Computed properties of LuScNAs (P21/m)

LuScNAs was modelled from Sc2PAs (R-3m) by replacing P by N, then making a 2 + 2 superlattice of Sc and Lu (10-10) planes (on the ordered crystal's own axes).

r2SCAN: meta-GGA DFT (VASP), gave the structure
PBEsol: plane-wave DFT (VASP), relaxed for itself
PET-OMat-S: machine-learned potential, relaxed for itself

Computing times, on virtual CPUs of a shared Intel Xeon server
Method | k-points | One run
r2SCAN (VASP) | 10×5×3 | 5.3 min on 16 CPUs
PBEsol (VASP) | 10×5×3 | 4.1 min on 12 CPUs
PET-OMat-S | n/a | under 1 s on 1 CPU
One run is the wall time to compute the 16-atom cell from scratch, at fixed geometry with those k-points, plus any analysis of its bands, orbitals and charges, which differs between methods.

The density of states is a broadened average over interpolated bands, and can be 20% or more from the value at the Fermi level itself.

The crystal is monoclinic, P21/m (No. 11), with a = 7.343 Å, b = 3.539 Å, c = 10.231 Å, β = 92.8°. Its sites are N 2e (0.623, 3/4, 0.1256), 2e (0.874, 1/4, 0.3752); Lu 2e (0.844, 1/4, 0.1388), 2e (0.100, 3/4, 0.3888); Sc 2e (0.349, 1/4, 0.6386), 2e (0.406, 1/4, 0.1120); As 2e (0.385, 1/4, 0.3751), 2e (0.134, 3/4, 0.1251).

Method | Formation energy (eV/atom) | Volume per atom (Å³) | Bulk modulus (GPa) | Density of states within 0.4 eV of E_F (states/eV per atom)
r2SCAN | −1.645 | 16.60 | n/a | 0.18
PBEsol | −1.506 | 16.03 | n/a | 0.30
PET-OMat-S | −1.443 | 16.71 | 117 | n/a

It has no band gap in r2SCAN, and the states at the Fermi level are mainly Sc d, As p and Lu d.

At 0 K, PET-OMat-S finds no imaginary vibration in a supercell of 32 atoms.